Relaxed structures: In2Ga2AlSb5

Films of In2Ga2AlSb5 with (100) faces were cut to different thicknesses. Each has the bulk's composition, and bare surfaces. Indices refer to the conventional cell of the ordered crystal (I-4m2). The in-plane lattice was held at the bulk's, and all atoms relaxed.

The (100) surface of In2Ga2AlSb5 (I-4m2), 4.4 Å film, relaxed in HSE06:
20
Lattice="31.4827 0 0 0 4.4647 0 0 0 15.2188" pbc="T T F"
Sb 17.34 0 5.832
Sb 11.223 0 6.112
Sb 30.392 0 6.279
Sb 4.902 0 6.396
Sb 23.916 0 6.394
In 18.54 2.232 7.005
In 12.432 2.232 7.268
Ga 6.018 2.232 7.357
Ga 24.952 2.232 7.44
Al 31.311 2.232 7.46
Ga 9.211 0 7.778
Al 15.569 0 7.759
Ga 21.76 0 7.862
In 28.173 0 7.951
In 2.798 0 8.213
Sb 8.175 2.232 8.824
Sb 20.643 2.232 8.823
Sb 14.651 2.232 8.939
Sb 26.964 2.232 9.107
Sb 1.599 2.232 9.387

The (100) surface of In2Ga2AlSb5 (I-4m2), 4.4 Å film, relaxed in PBEsol:
20
Lattice="31.2589 0 0 0 4.4529 0 0 0 15.2188" pbc="T T F"
Sb 17.104 0 5.735
Sb 30.314 0 6.141
Sb 11.313 0 6.196
Sb 4.736 0 6.441
Sb 23.744 0 6.535
In 18.273 2.226 6.95
Ga 5.876 2.226 7.353
In 12.465 2.226 7.408
Al 31.111 2.226 7.427
Ga 24.802 2.226 7.529
Ga 9.172 0 7.69
Al 15.481 0 7.792
In 28.094 0 7.811
Ga 21.506 0 7.866
In 2.643 0 8.269
Sb 8.115 2.226 8.684
Sb 20.366 2.226 8.778
Sb 26.943 2.226 9.023
Sb 14.685 2.226 9.078
Sb 1.474 2.226 9.484

The (100) surface of In2Ga2AlSb5 (I-4m2), 4.4 Å film, relaxed in r2SCAN:
20
Lattice="31.4902 0 0 0 4.4668 0 0 0 15.2188" pbc="T T F"
Sb 17.342 0 5.826
Sb 11.225 0 6.118
Sb 30.406 0 6.277
Sb 4.907 0 6.403
Sb 23.923 0 6.409
In 18.543 2.233 7
In 12.431 2.233 7.28
Ga 6.016 2.233 7.36
Ga 24.955 2.233 7.447
Al 31.32 2.233 7.46
Ga 9.209 0 7.771
Al 15.575 0 7.759
Ga 21.761 0 7.859
In 28.177 0 7.939
In 2.798 0 8.218
Sb 8.178 2.233 8.81
Sb 20.652 2.233 8.816
Sb 14.661 2.233 8.942
Sb 26.97 2.233 9.101
Sb 1.597 2.233 9.393

The (100) surface of In2Ga2AlSb5 (I-4m2), 6.7 Å film, relaxed in HSE06:
30
Lattice="31.4827 0 0 0 4.4647 0 0 0 17.4376" pbc="T T F"
Sb 4.841 4.464 6.181
Sb 30.007 4.464 6.166
Sb 10.756 4.464 6.251
Sb 17.154 4.464 6.255
Sb 23.62 4.464 6.3
Ga 6.104 2.232 6.934
In 12.291 2.232 6.897
In 18.676 2.232 6.915
Al 31.261 2.232 6.927
Ga 24.929 2.232 6.964
Sb 1.742 2.232 8.719
Sb 8.076 2.232 8.719
Sb 14.457 2.232 8.719
Sb 20.86 2.232 8.719
Sb 26.923 2.232 8.719
In 3.501 4.464 8.719
Ga 9.643 4.464 8.719
Al 16.013 4.464 8.719
Ga 22.417 4.464 8.719
In 28.682 4.464 8.719
Ga 6.104 2.232 10.504
In 12.291 2.232 10.541
In 18.676 2.232 10.522
Ga 24.929 2.232 10.473
Al 31.261 2.232 10.51
Sb 23.62 4.464 11.138
Sb 10.756 4.464 11.186
Sb 17.154 4.464 11.182
Sb 4.841 4.464 11.256
Sb 30.007 4.464 11.271

The (100) surface of In2Ga2AlSb5 (I-4m2), 6.7 Å film, relaxed in PBEsol:
30
Lattice="31.2589 0 0 0 4.4529 0 0 0 17.4376" pbc="T T F"
Sb 4.812 4.452 6.179
Sb 17.022 4.452 6.246
Sb 29.777 4.452 6.163
Sb 10.662 4.452 6.251
Sb 23.438 4.452 6.3
In 12.192 2.226 6.918
In 18.534 2.226 6.939
Ga 6.059 2.226 6.951
Ga 24.736 2.226 6.982
Al 31.025 2.226 6.954
Sb 1.754 2.226 8.719
Sb 8.034 2.226 8.719
Sb 14.367 2.226 8.719
Sb 20.728 2.226 8.719
Sb 26.734 2.226 8.719
In 3.517 4.452 8.719
Ga 9.599 4.452 8.719
Al 15.927 4.452 8.719
Ga 22.283 4.452 8.719
In 28.497 4.452 8.719
Ga 6.059 2.226 10.487
In 12.192 2.226 10.519
In 18.534 2.226 10.498
Ga 24.736 2.226 10.456
Al 31.025 2.226 10.484
Sb 23.438 4.452 11.138
Sb 10.662 4.452 11.186
Sb 17.022 4.452 11.191
Sb 4.812 4.452 11.259
Sb 29.777 4.452 11.275

The (100) surface of In2Ga2AlSb5 (I-4m2), 6.7 Å film, relaxed in r2SCAN:
30
Lattice="31.4902 0 0 0 4.4668 0 0 0 17.4376" pbc="T T F"
Sb 4.85 4.466 6.176
Sb 30.017 4.466 6.161
Sb 10.741 4.466 6.252
Sb 17.159 4.466 6.252
Sb 23.632 4.466 6.301
Ga 6.104 2.233 6.931
In 12.281 2.233 6.898
In 18.684 2.233 6.916
Al 31.273 2.233 6.92
Ga 24.935 2.233 6.965
Sb 1.744 2.233 8.719
Sb 8.068 2.233 8.719
Sb 14.456 2.233 8.719
Sb 20.877 2.233 8.719
Sb 26.925 2.233 8.719
In 3.514 4.466 8.719
Ga 9.635 4.466 8.719
Al 16.016 4.466 8.719
Ga 22.434 4.466 8.719
In 28.693 4.466 8.719
Ga 6.104 2.233 10.506
In 12.281 2.233 10.54
In 18.684 2.233 10.521
Ga 24.935 2.233 10.472
Al 31.273 2.233 10.518
Sb 23.632 4.466 11.137
Sb 10.741 4.466 11.186
Sb 17.159 4.466 11.185
Sb 4.85 4.466 11.262
Sb 30.017 4.466 11.277

The (100) surface of In2Ga2AlSb5 (I-4m2), 8.9 Å film, relaxed in HSE06:
40
Lattice="31.4827 0 0 0 4.4647 0 0 0 19.6564" pbc="T T F"
Sb 17.163 4.464 6.075
Sb 4.838 4.464 6.236
Sb 10.688 4.464 6.222
Sb 23.675 4.464 6.224
Sb 30.055 4.464 6.193
In 18.597 2.232 6.918
In 12.166 2.232 7
Ga 24.89 2.232 7.05
Ga 6.029 2.232 7.11
Al 31.211 2.232 7.113
Al 15.911 4.464 8.438
Ga 22.285 4.464 8.51
Ga 9.507 4.464 8.62
In 28.542 4.464 8.605
Sb 14.407 2.232 8.667
Sb 20.778 2.232 8.661
In 3.36 4.464 8.666
Sb 26.826 2.232 8.835
Sb 1.644 2.232 8.941
Sb 7.998 2.232 8.875
Sb 17.386 4.464 10.716
Sb 11.085 4.464 10.822
Sb 23.74 4.464 10.781
In 19.101 2.232 10.99
Ga 25.249 2.232 11.037
Sb 5.037 4.464 10.995
Sb 30.148 4.464 10.989
Ga 6.544 2.232 11.146
In 12.8 2.232 11.051
Al 0.169 2.232 11.218
Al 15.469 4.464 12.544
Ga 21.77 4.464 12.547
Ga 9.149 4.464 12.607
In 2.856 4.464 12.739
In 27.907 4.464 12.657
Sb 7.933 2.232 13.433
Sb 20.579 2.232 13.42
Sb 26.429 2.232 13.435
Sb 14.313 2.232 13.464
Sb 1.421 2.232 13.581

The (100) surface of In2Ga2AlSb5 (I-4m2), 8.9 Å film, relaxed in PBEsol:
40
Lattice="31.2589 0 0 0 4.4529 0 0 0 19.6564" pbc="T T F"
Sb 17.047 0 6.095
Sb 10.628 0 6.232
Sb 23.478 0 6.247
Sb 4.82 4.452 6.203
Sb 29.806 4.452 6.166
In 18.458 2.226 6.983
Ga 5.983 2.225 7.103
In 12.085 2.226 7.051
Ga 24.68 2.226 7.081
Al 30.952 2.226 7.11
Ga 22.132 0 8.544
Al 15.825 4.452 8.466
In 3.35 4.452 8.625
Ga 9.449 4.452 8.616
In 28.336 4.452 8.593
Sb 14.326 2.226 8.707
Sb 20.641 2.226 8.711
Sb 26.628 2.226 8.839
Sb 1.642 2.226 8.906
Sb 7.951 2.226 8.86
Sb 23.58 0 10.796
Sb 10.999 4.452 10.817
Sb 17.272 4.452 10.75
Sb 29.956 0 10.949
Sb 5.012 4.452 10.945
In 18.979 2.226 11.032
Ga 25.079 2.226 11.04
Ga 6.503 2.225 11.112
In 12.707 2.226 11.063
Al 0.196 2.226 11.19
Al 15.323 0 12.546
Ga 21.612 0 12.553
Ga 9.051 4.452 12.576
In 27.714 4.452 12.605
In 2.828 4.452 12.674
Sb 7.848 2.226 13.409
Sb 26.258 2.226 13.424
Sb 14.176 2.226 13.49
Sb 20.449 2.226 13.453
Sb 1.418 2.226 13.561

The (100) surface of In2Ga2AlSb5 (I-4m2), 8.9 Å film, relaxed in r2SCAN:
40
Lattice="31.4902 0 0 0 4.4668 0 0 0 19.6564" pbc="T T F"
Sb 17.168 4.466 6.083
Sb 4.853 4.466 6.224
Sb 10.683 4.466 6.225
Sb 23.673 4.466 6.236
Sb 30.051 4.466 6.181
In 18.607 2.233 6.923
In 12.164 2.233 7.003
Ga 6.034 2.233 7.099
Ga 24.887 2.233 7.052
Al 31.214 2.233 7.091
Al 15.921 4.466 8.451
Ga 22.295 4.466 8.527
Ga 9.509 4.466 8.624
In 28.546 4.466 8.604
In 3.369 0 8.657
Sb 14.414 2.233 8.668
Sb 20.792 2.233 8.668
Sb 26.824 2.233 8.828
Sb 1.645 2.233 8.917
Sb 8.001 2.233 8.863
Sb 17.39 4.466 10.739
Sb 11.079 0 10.828
Sb 23.746 4.466 10.794
Sb 30.159 0 10.988
In 19.114 2.233 11
Ga 25.254 2.233 11.033
Sb 5.047 4.466 10.989
Ga 6.55 2.233 11.13
In 12.801 2.233 11.052
Al 0.176 2.233 11.205
Ga 9.141 4.466 12.605
Al 15.468 4.466 12.565
Ga 21.779 4.466 12.557
In 2.861 4.466 12.733
In 27.91 4.466 12.654
Sb 7.928 2.233 13.421
Sb 20.598 2.233 13.432
Sb 26.428 2.233 13.431
Sb 14.306 2.233 13.476
Sb 1.423 2.233 13.574
